Relaxed structures: VCr

In VCr, a fraction x of the Cr atoms was replaced by Fe. Every composition used one cell of 8 atoms with 4 of these sites, and the atoms and the lattice relaxed.

VCr (C2/c), relaxed in r2SCAN:
{"group": "C2/c", "cell": {"a": 4.956, "b": 8.367, "c": 2.893, "beta": 125.69}, "sites": [["Cr", "4e", 0, 0.3809, 0.75], ["V", "4e", 0, 0.1304, 0.25]]}

VCr (C2/c), relaxed in PBEsol:
{"group": "C2/c", "cell": {"a": 4.944, "b": 8.246, "c": 2.874, "beta": 125.42}, "sites": [["Cr", "4e", 0, 0.3797, 0.75], ["V", "4e", 0, 0.1294, 0.25]]}

VCr (C2/c), relaxed in HSE06:
{"group": "C2/c", "cell": {"a": 4.876, "b": 8.457, "c": 2.882, "beta": 126.18}, "sites": [["Cr", "4e", 0, 0.3823, 0.75], ["V", "4e", 0, 0.1322, 0.25]]}

VCr (C2/c), relaxed in HSEsol:
{"group": "C2/c", "cell": {"a": 4.84, "b": 8.376, "c": 2.857, "beta": 126.15}, "sites": [["Cr", "4e", 0, 0.3821, 0.75], ["V", "4e", 0, 0.1319, 0.25]]}

V4Cr3Fe (C2), relaxed in PBEsol:
{"group": "C2", "cell": {"a": 4.941, "b": 8.187, "c": 4.921, "beta": 109.09}, "sites": [["Cr", "2a", 0, 0.2543, 0], ["Cr", "4c", 0.2488, 0.4984, 0.248], ["Fe", "2b", 0, 0.7505, 0.5], ["V", "2a", 0, 0.7465, 0], ["V", "2b", 0, 0.247, 0.5], ["V", "4c", 0.2484, 0.0024, 0.2503]]}

V4Cr3Fe (C2), relaxed in HSE06:
{"group": "C2", "cell": {"a": 4.896, "b": 8.309, "c": 4.891, "beta": 108.42}, "sites": [["Cr", "2a", 0, 0.2563, 0], ["Cr", "4c", 0.2497, 0.9968, 0.752], ["Fe", "2b", 0, 0.7506, 0.5], ["V", "2a", 0, 0.7451, 0], ["V", "2b", 0, 0.2454, 0.5], ["V", "4c", 0.2488, 0.0045, 0.2501]]}

V2CrFe (C2), relaxed in r2SCAN:
{"group": "C2", "cell": {"a": 4.938, "b": 8.195, "c": 2.866, "beta": 125.45}, "sites": [["Cr", "2b", 0, 0.3732, 0.5], ["Fe", "2a", 0, 0.624, 0], ["V", "2a", 0, 0.1289, 0], ["V", "2b", 0, 0.8739, 0.5]]}

V2CrFe (C2), relaxed in PBEsol:
{"group": "C2", "cell": {"a": 4.912, "b": 8.135, "c": 2.851, "beta": 125.42}, "sites": [["Cr", "2b", 0, 0.3726, 0.5], ["Fe", "2a", 0, 0.6244, 0], ["V", "2a", 0, 0.1282, 0], ["V", "2b", 0, 0.8747, 0.5]]}

V2CrFe (C2), relaxed in HSE06:
{"group": "C2", "cell": {"a": 4.921, "b": 8.147, "c": 2.857, "beta": 125.48}, "sites": [["Cr", "2b", 0, 0.3732, 0.5], ["Fe", "2a", 0, 0.6237, 0], ["V", "2a", 0, 0.1311, 0], ["V", "2b", 0, 0.872, 0.5]]}

V2CrFe (C2), relaxed in HSEsol:
{"group": "C2", "cell": {"a": 4.875, "b": 8.084, "c": 2.832, "beta": 125.49}, "sites": [["Cr", "2a", 0, 0.627, 0], ["Fe", "2b", 0, 0.3762, 0.5], ["V", "2a", 0, 0.1274, 0], ["V", "2b", 0, 0.8694, 0.5]]}

V4CrFe3 (C2), relaxed in PBEsol:
{"group": "C2", "cell": {"a": 4.879, "b": 8.14, "c": 4.875, "beta": 108.74}, "sites": [["Cr", "2b", 0, 0.7511, 0.5], ["Fe", "2a", 0, 0.2639, 0], ["Fe", "4c", 0.2445, 0.4952, 0.7431], ["V", "2a", 0, 0.7454, 0], ["V", "2b", 0, 0.2516, 0.5], ["V", "4c", 0.2425, 0.9988, 0.7562]]}

V4CrFe3 (C2), relaxed in HSE06:
{"group": "C2", "cell": {"a": 4.859, "b": 8.237, "c": 4.871, "beta": 108.87}, "sites": [["Cr", "2b", 0, 0.7507, 0.5], ["Fe", "2a", 0, 0.2647, 0], ["Fe", "4c", 0.2453, 0.4952, 0.7453], ["V", "2a", 0, 0.7468, 0], ["V", "2b", 0, 0.2542, 0.5], ["V", "4c", 0.243, 0.9966, 0.755]]}

VFe (C2/c), spin-polarized, relaxed in r2SCAN (doubtful):
{"group": "C2/c", "cell": {"a": 5.032, "b": 8.273, "c": 2.931, "beta": 125.62}, "sites": [["Fe", "4e", 0, 0.3758, 0.75], ["V", "4e", 0, 0.1267, 0.25]]}

VFe (C2/c), spin-polarized, relaxed in PBEsol:
{"group": "C2/c", "cell": {"a": 4.888, "b": 8.047, "c": 2.879, "beta": 126.06}, "sites": [["Fe", "4e", 0, 0.3693, 0.75], ["V", "4e", 0, 0.1249, 0.25]]}
